Computed properties of MgPd2Ga (P4/mmm)

MgPd2Ga was derived from MgPd2Zn (P4/mmm) by replacing Zn by Ga.

We optimised the atoms and lattice with plane-wave r2SCAN in our DFT code, keeping the symmetry. For comparison we relaxed it with the hybrid HSE12s (our DFT code).

Computing times, on virtual CPUs of a shared AMD EPYC server
Method | k-points | One run
r2SCAN (our DFT code) | 14×14×6 | 36 s on 1 CPU
r2SCAN+rVV10 (VASP) | 14×14×6 | not given
HSE12s (our DFT code) | 11×11×5 | 32 s on 4 CPUs
One run is the wall time to compute the 4-atom cell from scratch, at fixed geometry with those k-points, plus any analysis of its bands, orbitals and charges, which differs between methods.

The plasma energy is the unscreened one, from the bands' slopes on the Fermi surface, which was sampled on a fine grid of its own, and not on the k-mesh. It is not the plasmon's energy, which is shifted by transitions between bands. Among metals that have been measured, Drude fits to optical data mostly come within 10% of such values for simple and noble metals. They are up to about 40% lower for transition metals and their compounds, and lower still for strongly correlated ones. The mean over directions is a root mean square. The product ρλ of resistivity and mean free path follows from the Fermi surface alone, which was sampled on a fine grid of its own, and not on the k-mesh. It assumes one mean free path λ for all electrons, and gives neither ρ nor λ by itself. The smaller it is, the less resistivity a thin film's or wire's surfaces add. As a guide to real films it is rough: among metals that have been measured, fits to resistivity against thickness match it for some, and are larger for most, at times tenfold. The mean over directions is a harmonic one. HSE12s tends to make a metal's bands too wide and its moments too large, so a GGA is often nearer to measurement. HSE12s is a refit of the screened hybrid HSE06, with more exact exchange of half the range.

The crystal is tetragonal (P4/mmm). Its primitive cell in extended XYZ format, in Å:
4
Lattice="3.0895 0 0 0 3.0895 0 0 0 6.3317" pbc="T T T"
Mg 0 0 0
Ga 0 0 3.166
Pd 1.545 1.545 1.703
Pd 1.545 1.545 4.628

Method | Formation energy (eV/atom) | Volume per atom (Å³) | Drude plasma energy (mean over directions), in eV | Resistivity times mean free path, ρλ (mean over directions), in 10⁻¹⁶ Ω m²
r2SCAN | −0.686 | 15.11 | 7.62 | 8.3
HSE12s | n/a | 15.19 | n/a | n/a

It has no band gap in r2SCAN. It has none in HSE12s either. The hybrid HSE06 in our DFT code has no result, as its relaxation didn't settle in 14 steps.

At 0 K, PBEsol in our DFT code finds an imaginary vibration in a supercell of 128 atoms, which may only come from too few k-points.